Relaxed structures: Pt3NiGeSi3

In Pt3NiGeSi3 at 16 GPa, every Ni atom was replaced by Co, Ru or Pd. Each began in the structure of Pt3NiGeSi3, and the atoms and the lattice relaxed at 16 GPa within its symmetry.

Pt3NiGeSi3 (Pm), at 16 GPa, relaxed in optB88-vdW (CP2K):
{"group": "Pm", "cell": {"a": 5.418, "b": 3.528, "c": 5.876, "beta": 90.12}, "sites": [["Ge", "1a", 0.1851, 0, 0.4224], ["Ni", "1a", 0.5072, 0, 0.7013], ["Pt", "1a", 0.001, 0, 0.8066], ["Pt", "1b", 0.5061, 0.5, 0.313], ["Pt", "1b", 0.9982, 0.5, 0.1807], ["Si", "1a", 0.6678, 0, 0.0725], ["Si", "1b", 0.3324, 0.5, 0.9034], ["Si", "1b", 0.802, 0.5, 0.6001]]}

Pt3CoGeSi3 (Pm), at 16 GPa, relaxed in PBEsol (VASP):
{"group": "Pm", "cell": {"a": 5.3, "b": 3.461, "c": 5.823, "beta": 90.09}, "sites": [["Co", "1a", 0.5091, 0, 0.2998], ["Ge", "1a", 0.1838, 0, 0.5741], ["Pt", "1a", 0.0064, 0, 0.1915], ["Pt", "1b", 0.5023, 0.5, 0.6876], ["Pt", "1b", 0.9965, 0.5, 0.8178], ["Si", "1a", 0.6643, 0, 0.9324], ["Si", "1b", 0.3396, 0.5, 0.099], ["Si", "1b", 0.7981, 0.5, 0.3979]]}

Pt3CoGeSi3 (Pm), at 16 GPa, relaxed in optB88-vdW (CP2K):
{"group": "Pm", "cell": {"a": 5.375, "b": 3.499, "c": 5.905, "beta": 90.08}, "sites": [["Co", "1a", 0.5056, 0, 0.7034], ["Ge", "1a", 0.1865, 0, 0.4247], ["Pt", "1a", 0.0024, 0, 0.8051], ["Pt", "1b", 0.0007, 0.5, 0.1801], ["Pt", "1b", 0.5072, 0.5, 0.3116], ["Si", "1a", 0.667, 0, 0.0687], ["Si", "1b", 0.337, 0.5, 0.9019], ["Si", "1b", 0.7936, 0.5, 0.6045]]}

Pt3RuGeSi3 (Pm), at 16 GPa, relaxed in PBEsol (VASP):
{"group": "Pm", "cell": {"a": 5.384, "b": 3.443, "c": 5.977, "beta": 90.24}, "sites": [["Ge", "1a", 0.1799, 0, 0.5741], ["Pt", "1a", 0.006, 0, 0.1914], ["Pt", "1b", 0.5031, 0.5, 0.6966], ["Pt", "1b", 0.9951, 0.5, 0.8133], ["Ru", "1a", 0.5083, 0, 0.3011], ["Si", "1a", 0.6691, 0, 0.9312], ["Si", "1b", 0.3323, 0.5, 0.0831], ["Si", "1b", 0.8063, 0.5, 0.4091]]}

Pt3RuGeSi3 (Pm), at 16 GPa, relaxed in optB88-vdW (CP2K):
{"group": "Pm", "cell": {"a": 5.45, "b": 3.5, "c": 6.039, "beta": 90.09}, "sites": [["Ge", "1a", 0.1825, 0, 0.5765], ["Pt", "1a", 0.0022, 0, 0.1943], ["Pt", "1b", 0.5082, 0.5, 0.6973], ["Pt", "1b", 0.9993, 0.5, 0.8148], ["Ru", "1a", 0.5047, 0, 0.2983], ["Si", "1a", 0.6713, 0, 0.9296], ["Si", "1b", 0.3301, 0.5, 0.0842], ["Si", "1b", 0.8017, 0.5, 0.4051]]}

Pt3PdGeSi3 (Pm), at 16 GPa, relaxed in PBEsol (VASP):
{"group": "Pm", "cell": {"a": 5.471, "b": 3.509, "c": 5.867, "beta": 90.03}, "sites": [["Ge", "1a", 0.1766, 0, 0.4165], ["Pd", "1a", 0.5094, 0, 0.6953], ["Pt", "1a", 0.003, 0, 0.8111], ["Pt", "1b", 0.5011, 0.5, 0.3115], ["Pt", "1b", 0.9889, 0.5, 0.1811], ["Si", "1a", 0.674, 0, 0.0818], ["Si", "1b", 0.3224, 0.5, 0.9185], ["Si", "1b", 0.8245, 0.5, 0.5842]]}

Pt3PdGeSi3 (Pm), at 16 GPa, relaxed in optB88-vdW (CP2K):
{"group": "Pm", "cell": {"a": 5.588, "b": 3.547, "c": 5.923, "beta": 90.07}, "sites": [["Ge", "1a", 0.1816, 0, 0.4147], ["Pd", "1a", 0.5062, 0, 0.6998], ["Pt", "1a", 0.9986, 0, 0.8078], ["Pt", "1b", 0.5057, 0.5, 0.3093], ["Pt", "1b", 0.9908, 0.5, 0.1816], ["Si", "1a", 0.6787, 0, 0.0836], ["Si", "1b", 0.3171, 0.5, 0.9183], ["Si", "1b", 0.8212, 0.5, 0.5848]]}
